Tetragonal PbTi2SnSe6 from first principles

PbTi2SnSe6 was built from PbTi2SnO6 (P4/mmm; itself made from PbTiO3 by substitution) by replacing O by Se.

PBE: plane-wave DFT (VASP), gave the structure
SevenNet-l3i5: machine-learned potential, relaxed for itself

Computing times, on virtual CPUs of a shared server
Method | k-points | One run
PBE (VASP) | 7×7×3 | 2.4 min on 2 CPUs
SevenNet-l3i5 | n/a | under 1 s on 1 CPU
One run is the wall time to compute the 10-atom cell from scratch, at fixed geometry with those k-points, plus any analysis of its bands, orbitals and charges, which differs between methods.

A machine-learned potential finds that this structure, once disturbed, distorts and gains at least 199 meV per atom. The density of states is a broadened average over interpolated bands, and can be 20% or more from the value at the Fermi level itself.

Property | PBE | SevenNet-l3i5
Formation energy (eV/atom) | −0.536 | −0.600
Volume per atom (Å³) | 25.03 | 24.97
Density of states at E_F (states/eV per atom) | 0.44 | n/a

It has no band gap in PBE, and the states at the Fermi level are mainly Se p and Ti d. With 9×9×5 k-points in place of 7×7×3, PBE gives a density of states at E_F of 0.49 states/eV per atom.

At 0 K, SevenNet-l3i5 finds it unstable, with imaginary vibration at the zone centre (down to 108i cm⁻¹).

The crystal is tetragonal (P4/mmm). Its primitive cell in extended XYZ format, in Å:
10
Lattice="4.9932 0 0 0 4.9932 0 0 0 10.0374" pbc="T T T"
Se 2.497 0 2.472
Se 2.497 2.497 0
Se 0 2.497 2.472
Se 2.497 0 7.566
Se 2.497 2.497 5.019
Se 0 2.497 7.566
Ti 2.497 2.497 2.503
Ti 2.497 2.497 7.535
Sn 0 0 0
Pb 0 0 5.019